Relaxed structures: InGaAl3Sb5

In InGaAl3Sb5, one Sb atom in 20 (site 3 of 5) was replaced by Ge, As or Sn. All runs used one cell of 40 atoms, in which the atoms and the lattice relaxed.

InGaAl3Sb5 (R3m), relaxed in r2SCAN (our DFT code):
{"group": "R3m", "cell": {"a": 4.416, "c": 54.081}, "sites": [["Al", "3a", 0, 0, 0.1983], ["Al", "3a", 0, 0, 0.4005], ["Al", "3a", 0, 0, 0.7994], ["Ga", "3a", 0, 0, 0.0019], ["In", "3a", 0, 0, 0.5998], ["Sb", "3a", 0, 0, 0.1488], ["Sb", "3a", 0, 0, 0.351], ["Sb", "3a", 0, 0, 0.5475], ["Sb", "3a", 0, 0, 0.7499], ["Sb", "3a", 0, 0, 0.953]]}

InGaAl3Sb5 (R3m), relaxed in N12 (VASP):
{"group": "R3m", "cell": {"a": 4.386, "c": 53.672}, "sites": [["Al", "3a", 0, 0, 0.2006], ["Al", "3a", 0, 0, 0.5992], ["Al", "3a", 0, 0, 0.802], ["Ga", "3a", 0, 0, 0.9979], ["In", "3a", 0, 0, 0.4004], ["Sb", "3a", 0, 0, 0.0471], ["Sb", "3a", 0, 0, 0.25], ["Sb", "3a", 0, 0, 0.4529], ["Sb", "3a", 0, 0, 0.6486], ["Sb", "3a", 0, 0, 0.8514]]}

InGaAl3Sb5 (R3m), relaxed in r2SCAN+D3(BJ) (our DFT code):
{"group": "R3m", "cell": {"a": 4.394, "c": 53.812}, "sites": [["Al", "3a", 0, 0, 0.1983], ["Al", "3a", 0, 0, 0.4005], ["Al", "3a", 0, 0, 0.7994], ["Ga", "3a", 0, 0, 0.0019], ["In", "3a", 0, 0, 0.5998], ["Sb", "3a", 0, 0, 0.1487], ["Sb", "3a", 0, 0, 0.351], ["Sb", "3a", 0, 0, 0.5475], ["Sb", "3a", 0, 0, 0.7498], ["Sb", "3a", 0, 0, 0.953]]}

Ge substituting for Sb (site 3 of 5) in InGaAl3Sb5 (R3m), 1 in 20, relaxed in r2SCAN (our DFT code):
{"group": "R3m", "cell": {"a": 8.778, "c": 54.109}, "sites": [["Al", "3a", 0, 0, 0.1999], ["Al", "3a", 0, 0, 0.5983], ["Al", "3a", 0, 0, 0.8057], ["Al", "9b", 0.0011, 0.5006, 0.599], ["Al", "9b", 0.0017, 0.5009, 0.8024], ["Al", "9b", 0.1771, 0.3542, 0.5326], ["Ga", "3a", 0, 0, 0.9982], ["Ga", "9b", 0.1669, 0.3339, 0.3312], ["Ge", "3a", 0, 0, 0.8513], ["In", "3a", 0, 0, 0.401], ["In", "9b", 0.0008, 0.5004, 0.4014], ["Sb", "3a", 0, 0, 0.0471], ["Sb", "3a", 0, 0, 0.2497], ["Sb", "3a", 0, 0, 0.4529], ["Sb", "3a", 0, 0, 0.6481], ["Sb", "9b", 0.0002, 0.5001, 0.6486], ["Sb", "9b", 0.0039, 0.502, 0.4533], ["Sb", "9b", 0.167, 0.3339, 0.3801], ["Sb", "9b", 0.1671, 0.3342, 0.5825], ["Sb", "9b", 0.1683, 0.3367, 0.185]]}

Ge substituting for Sb (site 3 of 5) in InGaAl3Sb5 (R3m), 1 in 20, relaxed in PBEsol (our DFT code):
{"group": "R3m", "cell": {"a": 8.746, "c": 53.869}, "sites": [["Al", "3a", 0, 0, 0.1998], ["Al", "3a", 0, 0, 0.5984], ["Al", "3a", 0, 0, 0.8056], ["Al", "9b", 0.0011, 0.5006, 0.5989], ["Al", "9b", 0.0019, 0.5009, 0.8024], ["Al", "9b", 0.1771, 0.3541, 0.5326], ["Ga", "3a", 0, 0, 0.9981], ["Ga", "9b", 0.1669, 0.3338, 0.3311], ["Ge", "3a", 0, 0, 0.8514], ["In", "3a", 0, 0, 0.4011], ["In", "9b", 0.0007, 0.5004, 0.4014], ["Sb", "3a", 0, 0, 0.0471], ["Sb", "3a", 0, 0, 0.2496], ["Sb", "3a", 0, 0, 0.453], ["Sb", "3a", 0, 0, 0.6481], ["Sb", "9b", 0.0002, 0.5001, 0.6486], ["Sb", "9b", 0.0043, 0.5021, 0.4533], ["Sb", "9b", 0.1669, 0.3338, 0.3801], ["Sb", "9b", 0.167, 0.334, 0.5824], ["Sb", "9b", 0.1686, 0.3373, 0.1851]]}

Ge substituting for Sb (site 3 of 5) in InGaAl3Sb5 (R3m), 1 in 20, relaxed in N12 (VASP):
{"group": "R3m", "cell": {"a": 8.718, "c": 53.696}, "sites": [["Al", "3a", 0, 0, 0.2], ["Al", "3a", 0, 0, 0.5982], ["Al", "3a", 0, 0, 0.8058], ["Al", "9b", 0.0014, 0.5007, 0.5987], ["Al", "9b", 0.0019, 0.501, 0.8025], ["Al", "9b", 0.1764, 0.3529, 0.5326], ["Ga", "3a", 0, 0, 0.9981], ["Ga", "9b", 0.1668, 0.3337, 0.331], ["Ge", "3a", 0, 0, 0.8516], ["In", "3a", 0, 0, 0.4012], ["In", "9b", 0.0009, 0.5004, 0.4016], ["Sb", "3a", 0, 0, 0.0472], ["Sb", "3a", 0, 0, 0.2496], ["Sb", "3a", 0, 0, 0.4534], ["Sb", "3a", 0, 0, 0.6478], ["Sb", "9b", 0.0004, 0.5002, 0.6482], ["Sb", "9b", 0.0043, 0.5021, 0.4536], ["Sb", "9b", 0.1669, 0.3338, 0.3801], ["Sb", "9b", 0.1669, 0.3338, 0.5823], ["Sb", "9b", 0.1683, 0.3367, 0.1851]]}

Ge substituting for Sb (site 3 of 5) in InGaAl3Sb5 (R3m), 1 in 20, relaxed in r2SCAN+D3(BJ) (our DFT code):
{"group": "R3m", "cell": {"a": 8.732, "c": 53.845}, "sites": [["Al", "3a", 0, 0, 0.1999], ["Al", "3a", 0, 0, 0.5983], ["Al", "3a", 0, 0, 0.8057], ["Al", "9b", 0.0011, 0.5006, 0.599], ["Al", "9b", 0.0017, 0.5009, 0.8024], ["Al", "9b", 0.1771, 0.3543, 0.5326], ["Ga", "3a", 0, 0, 0.9981], ["Ga", "9b", 0.167, 0.3339, 0.3311], ["Ge", "3a", 0, 0, 0.8514], ["In", "3a", 0, 0, 0.401], ["In", "9b", 0.0008, 0.5004, 0.4015], ["Sb", "3a", 0, 0, 0.0471], ["Sb", "3a", 0, 0, 0.2497], ["Sb", "3a", 0, 0, 0.453], ["Sb", "3a", 0, 0, 0.648], ["Sb", "9b", 0.0003, 0.5001, 0.6485], ["Sb", "9b", 0.0041, 0.502, 0.4533], ["Sb", "9b", 0.167, 0.3339, 0.38], ["Sb", "9b", 0.1671, 0.3342, 0.5825], ["Sb", "9b", 0.1685, 0.3369, 0.185]]}

Ge substituting for Sb (site 3 of 5) in InGaAl3Sb5 (R3m), 1 in 20, relaxed in HSE06 (our DFT code):
{"group": "R3m", "cell": {"a": 8.765, "c": 54.138}, "sites": [["Al", "3a", 0, 0, 0.1999], ["Al", "3a", 0, 0, 0.5982], ["Al", "3a", 0, 0, 0.8058], ["Al", "9b", 0.0011, 0.5006, 0.5988], ["Al", "9b", 0.0018, 0.5009, 0.8026], ["Al", "9b", 0.1768, 0.3536, 0.5326], ["Ga", "3a", 0, 0, 0.998], ["Ga", "9b", 0.1669, 0.3338, 0.3311], ["Ge", "3a", 0, 0, 0.8514], ["In", "3a", 0, 0, 0.4013], ["In", "9b", 0.0006, 0.5003, 0.4017], ["Sb", "3a", 0, 0, 0.047], ["Sb", "3a", 0, 0, 0.2496], ["Sb", "3a", 0, 0, 0.453], ["Sb", "3a", 0, 0, 0.648], ["Sb", "9b", 0.0002, 0.5001, 0.6484], ["Sb", "9b", 0.0038, 0.5019, 0.4533], ["Sb", "9b", 0.1669, 0.3339, 0.3801], ["Sb", "9b", 0.167, 0.334, 0.5824], ["Sb", "9b", 0.1684, 0.3368, 0.185]]}

As substituting for Sb (site 3 of 5) in InGaAl3Sb5 (R3m), 1 in 20, relaxed in r2SCAN (our DFT code):
{"group": "R3m", "cell": {"a": 8.797, "c": 53.866}, "sites": [["Al", "3a", 0, 0, 0.1952], ["Al", "3a", 0, 0, 0.4021], ["Al", "3a", 0, 0, 0.7996], ["Al", "9b", 0.0148, 0.5074, 0.8003], ["Al", "9b", 0.1668, 0.3336, 0.5316], ["Al", "9b", 0.1669, 0.3338, 0.7338], ["As", "3a", 0, 0, 0.1487], ["Ga", "3a", 0, 0, 0.0011], ["Ga", "9b", 0.0012, 0.5006, 0.0022], ["In", "3a", 0, 0, 0.6001], ["In", "9b", 0.168, 0.3359, 0.9325], ["Sb", "3a", 0, 0, 0.3522], ["Sb", "3a", 0, 0, 0.5476], ["Sb", "3a", 0, 0, 0.7499], ["Sb", "3a", 0, 0, 0.9519], ["Sb", "9b", 0.0008, 0.5004, 0.1487], ["Sb", "9b", 0.0011, 0.5005, 0.9531], ["Sb", "9b", 0.0032, 0.5016, 0.7507], ["Sb", "9b", 0.1672, 0.3343, 0.6843], ["Sb", "9b", 0.1685, 0.3369, 0.88]]}

As substituting for Sb (site 3 of 5) in InGaAl3Sb5 (R3m), 1 in 20, relaxed in PBEsol (our DFT code):
{"group": "R3m", "cell": {"a": 8.767, "c": 53.618}, "sites": [["Al", "3a", 0, 0, 0.1953], ["Al", "3a", 0, 0, 0.4022], ["Al", "3a", 0, 0, 0.7996], ["Al", "9b", 0.0148, 0.5074, 0.8004], ["Al", "9b", 0.1668, 0.3336, 0.5316], ["Al", "9b", 0.1669, 0.3338, 0.7338], ["As", "3a", 0, 0, 0.1486], ["Ga", "3a", 0, 0, 0.0011], ["Ga", "9b", 0.0014, 0.5007, 0.0022], ["In", "3a", 0, 0, 0.6001], ["In", "9b", 0.168, 0.336, 0.9325], ["Sb", "3a", 0, 0, 0.3522], ["Sb", "3a", 0, 0, 0.5477], ["Sb", "3a", 0, 0, 0.7498], ["Sb", "3a", 0, 0, 0.9518], ["Sb", "9b", 0.001, 0.5005, 0.1487], ["Sb", "9b", 0.0012, 0.5006, 0.9531], ["Sb", "9b", 0.0033, 0.5016, 0.7507], ["Sb", "9b", 0.1672, 0.3344, 0.6842], ["Sb", "9b", 0.1685, 0.3371, 0.88]]}

As substituting for Sb (site 3 of 5) in InGaAl3Sb5 (R3m), 1 in 20, relaxed in N12 (VASP):
{"group": "R3m", "cell": {"a": 8.736, "c": 53.455}, "sites": [["Al", "3a", 0, 0, 0.2004], ["Al", "3a", 0, 0, 0.5977], ["Al", "3a", 0, 0, 0.8049], ["Al", "9b", 0.0004, 0.5002, 0.8021], ["Al", "9b", 0.0005, 0.5003, 0.5992], ["Al", "9b", 0.1742, 0.3485, 0.5329], ["As", "3a", 0, 0, 0.8514], ["Ga", "3a", 0, 0, 0.9985], ["Ga", "9b", 0.1673, 0.3345, 0.331], ["In", "3a", 0, 0, 0.4002], ["In", "9b", 0.0022, 0.5011, 0.401], ["Sb", "3a", 0, 0, 0.048], ["Sb", "3a", 0, 0, 0.25], ["Sb", "3a", 0, 0, 0.4528], ["Sb", "3a", 0, 0, 0.6475], ["Sb", "9b", 0.0007, 0.5004, 0.6487], ["Sb", "9b", 0.0034, 0.5017, 0.4537], ["Sb", "9b", 0.167, 0.3341, 0.1848], ["Sb", "9b", 0.1672, 0.3344, 0.3803], ["Sb", "9b", 0.1682, 0.3365, 0.5825]]}

As substituting for Sb (site 3 of 5) in InGaAl3Sb5 (R3m), 1 in 20, relaxed in r2SCAN+D3(BJ) (our DFT code):
{"group": "R3m", "cell": {"a": 8.752, "c": 53.597}, "sites": [["Al", "3a", 0, 0, 0.2004], ["Al", "3a", 0, 0, 0.5979], ["Al", "3a", 0, 0, 0.8048], ["Al", "9b", 0.0003, 0.5001, 0.8018], ["Al", "9b", 0.0005, 0.5003, 0.5995], ["Al", "9b", 0.1741, 0.3482, 0.533], ["As", "3a", 0, 0, 0.8514], ["Ga", "3a", 0, 0, 0.9989], ["Ga", "9b", 0.1673, 0.3347, 0.3311], ["In", "3a", 0, 0, 0.3999], ["In", "9b", 0.0027, 0.5014, 0.4009], ["Sb", "3a", 0, 0, 0.0481], ["Sb", "3a", 0, 0, 0.2501], ["Sb", "3a", 0, 0, 0.4523], ["Sb", "3a", 0, 0, 0.6478], ["Sb", "9b", 0.0011, 0.5005, 0.6491], ["Sb", "9b", 0.0037, 0.5019, 0.4534], ["Sb", "9b", 0.1671, 0.3342, 0.1846], ["Sb", "9b", 0.1672, 0.3345, 0.3802], ["Sb", "9b", 0.1683, 0.3366, 0.5826]]}

As substituting for Sb (site 3 of 5) in InGaAl3Sb5 (R3m), 1 in 20, relaxed in HSE06 (our DFT code):
{"group": "R3m", "cell": {"a": 8.787, "c": 53.863}, "sites": [["Al", "3a", 0, 0, 0.2004], ["Al", "3a", 0, 0, 0.5979], ["Al", "3a", 0, 0, 0.8047], ["Al", "9b", 0.0003, 0.5002, 0.8018], ["Al", "9b", 0.0004, 0.5002, 0.5994], ["Al", "9b", 0.1739, 0.3478, 0.533], ["As", "3a", 0, 0, 0.8513], ["Ga", "3a", 0, 0, 0.9988], ["Ga", "9b", 0.1673, 0.3346, 0.3312], ["In", "3a", 0, 0, 0.4], ["In", "9b", 0.0025, 0.5012, 0.4009], ["Sb", "3a", 0, 0, 0.0481], ["Sb", "3a", 0, 0, 0.2501], ["Sb", "3a", 0, 0, 0.4524], ["Sb", "3a", 0, 0, 0.6478], ["Sb", "9b", 0.0009, 0.5005, 0.649], ["Sb", "9b", 0.0035, 0.5017, 0.4533], ["Sb", "9b", 0.167, 0.334, 0.1846], ["Sb", "9b", 0.1672, 0.3343, 0.3803], ["Sb", "9b", 0.1683, 0.3365, 0.5826]]}

Sn substituting for Sb (site 3 of 5) in InGaAl3Sb5 (R3m), 1 in 20, relaxed in r2SCAN (our DFT code):
{"group": "R3m", "cell": {"a": 8.813, "c": 54.331}, "sites": [["Al", "3a", 0, 0, 0.2003], ["Al", "3a", 0, 0, 0.5999], ["Al", "3a", 0, 0, 0.8024], ["Al", "9b", 0.0002, 0.5001, 0.5991], ["Al", "9b", 0.0012, 0.5006, 0.8021], ["Al", "9b", 0.169, 0.338, 0.5339], ["Ga", "3a", 0, 0, 0.9975], ["Ga", "9b", 0.0007, 0.5003, 0.9981], ["In", "3a", 0, 0, 0.401], ["In", "9b", 0.1676, 0.3352, 0.734], ["Sb", "3a", 0, 0, 0.0461], ["Sb", "3a", 0, 0, 0.2498], ["Sb", "3a", 0, 0, 0.4529], ["Sb", "3a", 0, 0, 0.6492], ["Sb", "9b", 0.0003, 0.5002, 0.0469], ["Sb", "9b", 0.0004, 0.5002, 0.4524], ["Sb", "9b", 0.0018, 0.5009, 0.2501], ["Sb", "9b", 0.167, 0.3341, 0.9819], ["Sb", "9b", 0.1675, 0.335, 0.1848], ["Sn", "3a", 0, 0, 0.851]]}

Sn substituting for Sb (site 3 of 5) in InGaAl3Sb5 (R3m), 1 in 20, relaxed in PBEsol (our DFT code):
{"group": "R3m", "cell": {"a": 8.78, "c": 54.098}, "sites": [["Al", "3a", 0, 0, 0.2002], ["Al", "3a", 0, 0, 0.6], ["Al", "3a", 0, 0, 0.8023], ["Al", "9b", 0.0002, 0.5001, 0.5991], ["Al", "9b", 0.0013, 0.5006, 0.802], ["Al", "9b", 0.1691, 0.3383, 0.5339], ["Ga", "3a", 0, 0, 0.9974], ["Ga", "9b", 0.0008, 0.5004, 0.9981], ["In", "3a", 0, 0, 0.4011], ["In", "9b", 0.1677, 0.3354, 0.734], ["Sb", "3a", 0, 0, 0.0461], ["Sb", "3a", 0, 0, 0.2497], ["Sb", "3a", 0, 0, 0.4529], ["Sb", "3a", 0, 0, 0.6493], ["Sb", "9b", 0.0004, 0.5002, 0.047], ["Sb", "9b", 0.0005, 0.5002, 0.4523], ["Sb", "9b", 0.002, 0.501, 0.2501], ["Sb", "9b", 0.1671, 0.3342, 0.9819], ["Sb", "9b", 0.1677, 0.3354, 0.1848], ["Sn", "3a", 0, 0, 0.851]]}

Sn substituting for Sb (site 3 of 5) in InGaAl3Sb5 (R3m), 1 in 20, relaxed in N12 (VASP):
{"group": "R3m", "cell": {"a": 8.753, "c": 53.922}, "sites": [["Al", "3a", 0, 0, 0.2003], ["Al", "3a", 0, 0, 0.5998], ["Al", "3a", 0, 0, 0.8024], ["Al", "9b", 0.0003, 0.5001, 0.5989], ["Al", "9b", 0.0013, 0.5006, 0.8023], ["Al", "9b", 0.1686, 0.3372, 0.5339], ["Ga", "3a", 0, 0, 0.9971], ["Ga", "9b", 0.0008, 0.5004, 0.998], ["In", "3a", 0, 0, 0.4013], ["In", "9b", 0.1678, 0.3356, 0.7341], ["Sb", "3a", 0, 0, 0.046], ["Sb", "3a", 0, 0, 0.2497], ["Sb", "3a", 0, 0, 0.4534], ["Sb", "3a", 0, 0, 0.649], ["Sb", "9b", 0.0004, 0.5002, 0.4527], ["Sb", "9b", 0.0004, 0.5002, 0.047], ["Sb", "9b", 0.0021, 0.501, 0.25], ["Sb", "9b", 0.1671, 0.3343, 0.9815], ["Sb", "9b", 0.1675, 0.3351, 0.1849], ["Sn", "3a", 0, 0, 0.8511]]}

Sn substituting for Sb (site 3 of 5) in InGaAl3Sb5 (R3m), 1 in 20, relaxed in r2SCAN+D3(BJ) (our DFT code):
{"group": "R3m", "cell": {"a": 8.768, "c": 54.067}, "sites": [["Al", "3a", 0, 0, 0.2003], ["Al", "3a", 0, 0, 0.5999], ["Al", "3a", 0, 0, 0.8024], ["Al", "9b", 0.0002, 0.5001, 0.5991], ["Al", "9b", 0.0012, 0.5006, 0.8021], ["Al", "9b", 0.169, 0.338, 0.534], ["Ga", "3a", 0, 0, 0.9974], ["Ga", "9b", 0.0007, 0.5004, 0.9981], ["In", "3a", 0, 0, 0.4011], ["In", "9b", 0.1676, 0.3353, 0.734], ["Sb", "3a", 0, 0, 0.0461], ["Sb", "3a", 0, 0, 0.2498], ["Sb", "3a", 0, 0, 0.453], ["Sb", "3a", 0, 0, 0.6493], ["Sb", "9b", 0.0004, 0.5002, 0.4524], ["Sb", "9b", 0.0004, 0.5002, 0.0469], ["Sb", "9b", 0.0019, 0.5009, 0.2501], ["Sb", "9b", 0.1671, 0.3341, 0.9819], ["Sb", "9b", 0.1675, 0.3351, 0.1848], ["Sn", "3a", 0, 0, 0.851]]}

Sn substituting for Sb (site 3 of 5) in InGaAl3Sb5 (R3m), 1 in 20, relaxed in HSE06 (our DFT code):
{"group": "R3m", "cell": {"a": 8.803, "c": 54.339}, "sites": [["Al", "3a", 0, 0, 0.1977], ["Al", "3a", 0, 0, 0.4], ["Al", "3a", 0, 0, 0.7997], ["Al", "9b", 0.0042, 0.5021, 0.7993], ["Al", "9b", 0.1667, 0.3335, 0.7342], ["Al", "9b", 0.1672, 0.3344, 0.5313], ["Ga", "3a", 0, 0, 0.0025], ["Ga", "9b", 0.167, 0.334, 0.3352], ["In", "3a", 0, 0, 0.599], ["In", "9b", 0.0018, 0.5009, 0.5994], ["Sb", "3a", 0, 0, 0.3508], ["Sb", "3a", 0, 0, 0.5472], ["Sb", "3a", 0, 0, 0.7503], ["Sb", "3a", 0, 0, 0.9538], ["Sb", "9b", 0.0007, 0.5004, 0.3515], ["Sb", "9b", 0.0016, 0.5008, 0.1487], ["Sb", "9b", 0.1667, 0.3334, 0.8811], ["Sb", "9b", 0.1669, 0.3337, 0.2864], ["Sb", "9b", 0.1676, 0.3353, 0.0832], ["Sn", "3a", 0, 0, 0.1492]]}
